CoNi21InSi6 (F-43m)

The starting structure is that of Ni22InB6 (F-43m), with the Ni on one of its sites replaced by Co, and B replaced by Si.

VASP relaxed the atoms and the lattice in PBE, with PBE PAW potentials (Si, Co, Ni_pv, In_d), a 520 eV cutoff, Gaussian smearing of 0.1 eV and 4×4×4 k-points along the computed cell's own vectors. The spins are collinear and spin–orbit coupling is left out, so no moment has an orbital part. An atom's moment is the part within a sphere round it, so the atoms' moments needn't add up to the cell's. In a test, such moments on V to Ni lay typically 0.2 to 0.4 μB from measured ordered moments.

Computing times, on virtual CPUs of a shared Intel Xeon server
Method | k-points | Work | Runs | Total CPU time
PBE (VASP) | 4×4×4 | 1 cell of 29 atoms, relaxed | 2 | 1.8 h
A total includes any relaxation, mostly from another method's geometry, and further runs for band edges, spin states, other properties or references, whose cells and meshes can differ.

The PBE formation energy is against the pure elements, each relaxed by the same method, and has no fitted corrections. In a test on known compounds, such values lay typically 0.05 eV per atom from measured enthalpies, and over 0.18 in one case of ten. It doesn't show whether the crystal is stable against other compounds.

The crystal is cubic, F-43m (No. 216), with a = 11.133 Å. These and the sites are of the conventional cell, and the computed one has 29 atoms.

Element | Site | Position | Spin moment in PBE (μB)
Si | 24f | 0, 0, 0.2702 | 0.00
Co | 4c | 1/4, 1/4, 1/4 | 2.04
Ni | 48h | 0.0040, 0.1736, 0.1736 | 0.02
Ni | 4a | 0, 0, 0 | 0.06
Ni | 16e | 0.1258, 0.1258, 0.3742 | 0.16
Ni | 16e | 0.1185, 0.1185, 0.6185 | 0.00
In | 4d | 1/4, 1/4, 3/4 | 0.00

Property | Method and value
Net spin moment of the 29-atom cell | PBE gives 2.86 μB
Formation energy | PBE gives −0.231 eV/atom
Volume | PBE gives 11.90 Å³ per atom

In PBE the state given has parallel spins, and no gap or one of under 0.1 eV. Its spins started with sizes of 2.5 μB on Co and 1.5 μB on Ni. The crystal was relaxed from a start with parallel spins. No other order was tried, so the true one is left open. The relaxation kept the symmetry of the atoms and their starting spins. Any distortions of under 0.02 Å were then averaged out.